Relaxed structures: Zn2Hg2STe3

In Zn2Hg2STe3, a fraction x of the S atoms was replaced by Se. Every composition used one cell of 16 atoms with 2 of these sites, and the atoms and the lattice relaxed.

Zn2Hg2STe3 (Cm), relaxed in PBEsol (VASP):
{"group": "Cm", "cell": {"a": 7.511, "b": 4.341, "c": 14.362, "beta": 100.08}, "sites": [["Hg", "2a", 0.2447, 0.5, 0.2337], ["Hg", "2a", 0.2535, 0, 0.761], ["S", "2a", 0.0601, 0, 0.1801], ["Te", "2a", 0.0589, 0.5, 0.6771], ["Te", "2a", 0.3103, 0.5, 0.4327], ["Te", "2a", 0.3195, 0, 0.9566], ["Zn", "2a", 0.0063, 0, 0.0169], ["Zn", "2a", 0.4967, 0, 0.4919]]}

Zn2Hg2STe3 (Cm), relaxed in BEEF-vdW (VASP):
{"group": "Cm", "cell": {"a": 7.733, "b": 4.468, "c": 14.795, "beta": 100.06}, "sites": [["Hg", "2a", 0.245, 0.5, 0.2345], ["Hg", "2a", 0.2538, 0, 0.7613], ["S", "2a", 0.0595, 0, 0.1787], ["Te", "2a", 0.0588, 0.5, 0.6764], ["Te", "2a", 0.3114, 0.5, 0.433], ["Te", "2a", 0.3184, 0, 0.9569], ["Zn", "2a", 0.0052, 0, 0.0173], ["Zn", "2a", 0.4979, 0, 0.492]]}

Zn4Hg4SeSTe6 (Cm), relaxed in BEEF-vdW (VASP):
{"group": "Cm", "cell": {"a": 29.429, "b": 4.491, "c": 7.772, "beta": 95.01}, "sites": [["Hg", "2a", 0.1198, 0, 0.3759], ["Hg", "2a", 0.1205, 0.5, 0.8709], ["Hg", "2a", 0.3807, 0, 0.1356], ["Hg", "2a", 0.3814, 0.5, 0.6195], ["S", "2a", 0.4109, 0, 0.4711], ["Se", "2a", 0.4106, 0.5, 0.9696], ["Te", "2a", 0.0222, 0, 0.3429], ["Te", "2a", 0.0231, 0.5, 0.8385], ["Te", "2a", 0.1605, 0.5, 0.2202], ["Te", "2a", 0.1626, 0, 0.7206], ["Te", "2a", 0.2818, 0, 0.0959], ["Te", "2a", 0.2827, 0.5, 0.5922], ["Zn", "2a", 0.252, 0.5, 0.2506], ["Zn", "2a", 0.2545, 0, 0.7517], ["Zn", "2a", 0.4912, 0, 0.4958], ["Zn", "2a", 0.4954, 0.5, 0.9992]]}

Zn4Hg4SeSTe6 (Cm), relaxed in r2SCAN (VASP):
{"group": "Cm", "cell": {"a": 28.769, "b": 4.396, "c": 7.612, "beta": 95.03}, "sites": [["Hg", "2a", 0.12, 0, 0.376], ["Hg", "2a", 0.1206, 0.5, 0.8716], ["Hg", "2a", 0.3806, 0, 0.1366], ["Hg", "2a", 0.3815, 0.5, 0.6188], ["S", "2a", 0.4109, 0, 0.4712], ["Se", "2a", 0.4101, 0.5, 0.9695], ["Te", "2a", 0.0224, 0, 0.3423], ["Te", "2a", 0.0231, 0.5, 0.8387], ["Te", "2a", 0.1604, 0.5, 0.2204], ["Te", "2a", 0.1622, 0, 0.7208], ["Te", "2a", 0.2819, 0, 0.0955], ["Te", "2a", 0.2829, 0.5, 0.5922], ["Zn", "2a", 0.2521, 0.5, 0.2507], ["Zn", "2a", 0.2543, 0, 0.7511], ["Zn", "2a", 0.4919, 0, 0.4959], ["Zn", "2a", 0.4951, 0.5, 0.9988]]}

Zn2Hg2SeTe3 (Cm), relaxed in PBEsol (VASP):
{"group": "Cm", "cell": {"a": 7.588, "b": 4.387, "c": 14.52, "beta": 100.08}, "sites": [["Hg", "2a", 0.2474, 0.5, 0.2423], ["Hg", "2a", 0.2527, 0, 0.7586], ["Se", "2a", 0.4402, 0.5, 0.8207], ["Te", "2a", 0.1828, 0.5, 0.0479], ["Te", "2a", 0.1874, 0, 0.5622], ["Te", "2a", 0.4406, 0, 0.3219], ["Zn", "2a", 0.0017, 0.5, 0.5053], ["Zn", "2a", 0.4972, 0.5, 0.991]]}

Zn2Hg2SeTe3 (Cm), relaxed in BEEF-vdW (VASP):
{"group": "Cm", "cell": {"a": 7.814, "b": 4.514, "c": 14.974, "beta": 100.05}, "sites": [["Hg", "2a", 0.2478, 0.5, 0.2418], ["Hg", "2a", 0.2521, 0, 0.7579], ["Se", "2a", 0.0597, 0, 0.1783], ["Te", "2a", 0.0587, 0.5, 0.6774], ["Te", "2a", 0.3131, 0.5, 0.4381], ["Te", "2a", 0.317, 0, 0.9523], ["Zn", "2a", 0.0027, 0, 0.0093], ["Zn", "2a", 0.4989, 0, 0.4949]]}
